Relaxed structures: WMoTe4

A uniaxial stress strained WMoTe4 along [001]. Positive strain is tensile. Indices refer to the conventional cell of the ordered crystal (Pmma). On the hexagonal axes of the simpler crystal in which Mo and W aren't told apart, [001] is of the type <10-10>. The atoms and the rest of the lattice relaxed, so that the only stress is the imposed one.

WMoTe4 (Pmma), relaxed in rVV10:
{"group": "Pmma", "cell": {"a": 14.237, "b": 3.599, "c": 6.235}, "sites": [["Mo", "2f", 0.25, 0.5, 0.3323], ["Te", "4i", 0.1215, 0, 0.1669], ["Te", "4j", 0.1219, 0.5, 0.6662], ["W", "2e", 0.25, 0, 0.8343]]}

WMoTe4 (Pmma), -1% uniaxial strain along [001], relaxed in rVV10:
{"group": "Pmma", "cell": {"a": 14.267, "b": 3.607, "c": 6.172}, "sites": [["Mo", "2f", 0.25, 0.5, 0.3325], ["Te", "4i", 0.1214, 0, 0.168], ["Te", "4j", 0.1218, 0.5, 0.6672], ["W", "2e", 0.25, 0, 0.8343]]}

WMoTe4 (Pmma), -0.5% uniaxial strain along [001], relaxed in rVV10:
{"group": "Pmma", "cell": {"a": 14.252, "b": 3.603, "c": 6.204}, "sites": [["Mo", "2f", 0.25, 0.5, 0.3324], ["Te", "4i", 0.1215, 0, 0.1675], ["Te", "4j", 0.1218, 0.5, 0.6667], ["W", "2e", 0.25, 0, 0.8343]]}

WMoTe4 (Pmma), +0.5% uniaxial strain along [001], relaxed in rVV10:
{"group": "Pmma", "cell": {"a": 14.22, "b": 3.595, "c": 6.266}, "sites": [["Mo", "2f", 0.25, 0.5, 0.3321], ["Te", "4i", 0.1215, 0, 0.1663], ["Te", "4j", 0.1219, 0.5, 0.6656], ["W", "2e", 0.25, 0, 0.8342]]}

WMoTe4 (Pmma), +1% uniaxial strain along [001], relaxed in rVV10:
{"group": "Pmma", "cell": {"a": 14.204, "b": 3.591, "c": 6.297}, "sites": [["Mo", "2f", 0.25, 0.5, 0.332], ["Te", "4i", 0.1216, 0, 0.1657], ["Te", "4j", 0.122, 0.5, 0.6651], ["W", "2e", 0.25, 0, 0.8342]]}

WMoTe4 (Pmma), +1% uniaxial strain along [001], other dimensions held, relaxed in rVV10:
{"group": "Pmma", "cell": {"a": 14.236, "b": 3.599, "c": 6.297}, "sites": [["Mo", "2f", 0.25, 0.5, 0.3325], ["Te", "4i", 0.1219, 0, 0.1664], ["Te", "4j", 0.1223, 0.5, 0.6659], ["W", "2e", 0.25, 0, 0.8347]]}
